Relaxed structures: InGaAl4N6

In InGaAl4N6, one N atom in 18 (site 4 of 6) was replaced by C or O. All runs used one cell of 36 atoms, in which the atoms and the lattice relaxed.

C substituting for N (site 4 of 6) in InGaAl4N6 (P3m1), 1 in 18, spin-polarized, relaxed in PBEsol (VASP):
{"group": "P31m", "cell": {"a": 5.526, "c": 15.66}, "sites": [["Al", "1a", 0, 0, 0.006], ["Al", "2b", "1/3", "2/3", 0.0052], ["Al", "3c", 0, 0.3317, 0.8474], ["Al", "3c", 0, 0.3339, 0.1634], ["Al", "3c", 0, 0.3397, 0.4911], ["C", "1a", 0, 0, 0.4527], ["Ga", "1a", 0, 0, 0.3283], ["Ga", "2b", "1/3", "2/3", 0.327], ["In", "1a", 0, 0, 0.6674], ["In", "2b", "1/3", "2/3", 0.6737], ["N", "1a", 0, 0, 0.1265], ["N", "1a", 0, 0, 0.8088], ["N", "2b", "1/3", "2/3", 0.1257], ["N", "2b", "1/3", "2/3", 0.453], ["N", "2b", "1/3", "2/3", 0.812], ["N", "3c", 0, 0.3324, 0.968], ["N", "3c", 0, 0.336, 0.284], ["N", "3c", 0, 0.3398, 0.6119]]}

O substituting for N (site 4 of 6) in InGaAl4N6 (P3m1), 1 in 18, relaxed in PBEsol (VASP):
{"group": "P31m", "cell": {"a": 5.516, "c": 15.653}, "sites": [["Al", "1a", 0, 0, 0.0056], ["Al", "2b", "1/3", "2/3", 0.0052], ["Al", "3c", 0, 0.3336, 0.8489], ["Al", "3c", 0, 0.3344, 0.1616], ["Al", "3c", 0, 0.3425, 0.4914], ["Ga", "1a", 0, 0, 0.3178], ["Ga", "2b", "1/3", "2/3", 0.3253], ["In", "1a", 0, 0, 0.6732], ["In", "2b", "1/3", "2/3", 0.6719], ["N", "1a", 0, 0, 0.1284], ["N", "1a", 0, 0, 0.8152], ["N", "2b", "1/3", "2/3", 0.1278], ["N", "2b", "1/3", "2/3", 0.4501], ["N", "2b", "1/3", "2/3", 0.8151], ["N", "3c", 0, 0.3304, 0.6077], ["N", "3c", 0, 0.3331, 0.9716], ["N", "3c", 0, 0.3339, 0.2848], ["O", "1a", 0, 0, 0.4512]]}
